Computed properties of LiIn3Mn4Sn4 (I4mm)

LiIn3Mn4Sn4 was built from MgMnSn (P4/nmm) by replacing Mg by In, then replacing 25% of the In by Li in an ordered pattern.

How was it computed?
Structure relaxed by r2SCAN in a DFT program. Relaxed separately: the hybrid HSE06 and PBEsol.

Computing times, on virtual CPUs of a shared AMD EPYC server
Method | k-points | One run
r2SCAN | 5×5×5 | 3.2 min on 1 CPU
PBEsol | 5×5×5 | 94 s on 1 CPU
HSE06 | 5×5×5 | 1.9 min on 12 CPUs
HSE12s | 5×5×5 | 2 min on 16 CPUs
PBEsol+DMFT (w2dynamics) | 6×6×6 | not given
One run is the wall time to compute the 12-atom cell from scratch, at fixed geometry with those k-points, plus any analysis of its bands, orbitals and charges, which differs between methods. DMFT's k-points and times are for primitive cells, which can have fewer atoms, and one run covers its bands and all the iterations of its loop.

r2SCAN tends to overstate a metal's moments. The formation energy's elemental references include antiferromagnetic fcc Mn. HSE06 tends to make a metal's bands too wide and its moments too large, so a GGA is often nearer to measurement. Bulk LiIn3Mn4Sn4 was computed with parallel spins. At its relaxed geometry under PBEsol, the lower of two antiparallel starts ends within 15 meV per magnetic atom, so the true order is left open. That test may not hold for r2SCAN, which finds much larger moments.

What does the calculation predict?
Method | Formation energy (eV/atom) | Spin moment per atom (μB) | Volume per atom (Å³) | Bulk modulus (GPa)
r2SCAN | −0.079 | 1.23 | 21.66 | n/a
HSE06 | −0.073 | 1.42 | 23.07 | n/a
PBEsol | 0.076 | 0.94 | 19.65 | 48

It has no band gap in r2SCAN. It has none in HSE06 or HSE12s either. Dynamical mean-field theory (PBEsol+DMFT in w2dynamics; U = 6 eV and J = 0.76 eV on Mn d) describes the paramagnet at 600 K. Such results depend on U and J. The paramagnet is a bad metal, in which d electrons of Mn scatter too strongly to form quasiparticles, so it has no mass enhancement. It has unscreened d moments of up to 3.4 μB.

What is known of its stability?
At 0 K, r2SCAN finds no imaginary vibration at the zone centre.

Where are the atoms?
data_LiIn3Mn4Sn4
_symmetry_space_group_name_H-M 'I4mm'
_symmetry_Int_Tables_number 107
_cell_length_a 6.309
_cell_length_b 6.309
_cell_length_c 13.061
_cell_angle_alpha 90
_cell_angle_beta 90
_cell_angle_gamma 90
loop_
_atom_site_label
_atom_site_fract_x
_atom_site_fract_y
_atom_site_fract_z
Li1 0 0 0.8984
In1 0 0 0.3972
In2 0 0.5 0.1021
Mn1 0.2477 0.2477 0.2507
Sn1 0 0 0.1137
Sn2 0 0 0.6203
Sn3 0 0.5 0.3818